Pb3FeTa2O9 (Cm)

The starting structure is that of MgPb3Nb2O9 (Cm), with Mg replaced by Fe, and Nb replaced by Ta.

VASP relaxed the atoms and the lattice in PBE+U, with PBE PAW potentials (O, Fe_pv, Ta_pv, Pb_d), a 520 eV cutoff, Gaussian smearing of 0.05 eV, U = 5.3 eV on Fe d and 4×4×6 k-points along the computed cell's own vectors. r2SCAN was run once at that geometry, with no U, from the same starting spins. The spins are collinear and spin–orbit coupling is left out, so no moment has an orbital part. An atom's moment is the part within a sphere round it, so the atoms' moments needn't add up to the cell's. In a test, such moments on V to Ni lay typically 0.2 to 0.4 μB from measured ordered moments.

Computing times, on virtual CPUs of a shared Intel Xeon server
Method | k-points | Work | Runs | Total CPU time
PBE+U (VASP) | 4×4×6 | 1 cell of 15 atoms, relaxed | 2 | 76 min
r2SCAN (VASP) | 4×4×6 | 1 cell of 15 atoms, fixed geometry | 1 | 86 min
A total includes any relaxation, mostly from another method's geometry, and further runs for band edges, spin states, other properties or references, whose cells and meshes can differ.

The PBE+U formation energy is against the pure elements, each relaxed by the same method but with no U on Fe. It includes the fitted corrections of Wang et al. (2021) that the Materials Project uses: −0.687 eV for each O and −2.256 eV for each Fe. In a test on known compounds, such values lay typically 0.05 eV per atom from measured enthalpies, and over 0.18 in one case of ten. It doesn't show whether the crystal is stable against other compounds.

The crystal is monoclinic (Cm). Its 15-atom cell in fractional coordinates:
a, b, c = 9.306, 9.306, 4.103 Å; α, β, γ = 90.2°, 90.2°, 143.52°
O 0.6531 0.8474 0.5129
O 0.3164 0.1393 0.5287
O 0.0251 0.5137 0.5224
O 0.1393 0.3164 0.5287
O 0.5137 0.0251 0.5224
O 0.8474 0.6531 0.5129
O 0.8295 0.1736 0.0073
O 0.1736 0.8295 0.0073
O 0.4755 0.4755 0.9829
Fe 0.5203 0.5203 0.4721
Ta 0.1702 0.8268 0.4687
Ta 0.8268 0.1702 0.4687
Pb 0.3599 0.6512 0.9309
Pb 0.6512 0.3599 0.9309
Pb 0.063 0.063 0.9048

Spin moments in μB, in the same order of atoms:
PBE+U: 0.02 0.02 0.00 0.02 0.00 0.02 0.00 0.00 0.06 3.75 0.01 0.01 0.00 0.00 0.00
r2SCAN: 0.04 0.03 0.00 0.03 0.00 0.04 0.00 0.00 0.12 3.66 0.01 0.01 0.00 0.00 0.00

Net spin moment of the 15-atom cell: PBE+U gives 4.00 μB, r2SCAN gives 4.00 μB
Formation energy: PBE+U gives −2.401 eV/atom
Volume: PBE+U gives 14.08 Å³ per atom

In PBE+U the state given has parallel spins, and a gap at the computed k-points. Its spins started with sizes of 5 μB on Fe. The crystal was relaxed from a start with parallel spins. No other order was tried, so the true one is left open. The relaxation kept the symmetry of the atoms and their starting spins. Any distortions of under 0.02 Å were then averaged out.